Crystal record: Ag5In3 (C2/m)

This crystal was modelled from Ag5Al3 (C2/m) by replacing Al by In.

r2SCAN: meta-GGA DFT, gave the structure
PBEsol: plane-wave DFT, relaxed for itself

Computing times, on virtual CPUs of a shared Intel Xeon server
Method | k-points | One run
r2SCAN | 14×14×14 | 3.1 min on 8 CPUs
PBEsol | 14×14×14 | 2.6 min on 6 CPUs
HSE06 | 11×11×11 | 3.2 min on 16 CPUs
One run is the wall time to compute the 8-atom cell from scratch, at fixed geometry with those k-points, plus any analysis of its bands, orbitals and charges, which differs between methods.

The cell's proportions changed by 74% as it relaxed. The density of states is a broadened average over interpolated bands, and can be 20% or more from the value at the Fermi level itself.

The crystal is monoclinic (C2/m). Its primitive cell in extended XYZ format, in Å:
8
Lattice="0 -3.3311 0 -4.7957 1.6655 0.764 0.97 1.6655 -9.9103" pbc="T T T"
In -1.913 0 -4.573
In -0.945 0 -8.256
In -2.88 0 -0.891
Ag 0 0 0
Ag 0.046 -1.666 -6.051
Ag -3.871 1.666 -3.095
Ag -0.902 -1.666 -2.276
Ag -2.923 1.666 -6.871

Method | Formation energy (eV/atom) | Volume per atom (Å³) | Density of states at E_F (states/eV per atom)
r2SCAN | −0.020 | 19.48 | 0.28
PBEsol | −0.035 | 18.80 | 0.28

It has no band gap in r2SCAN. It has none in HSE06 either. The machine-learned potential PET-OMat-S has no result, as it relaxes the crystal to another structure.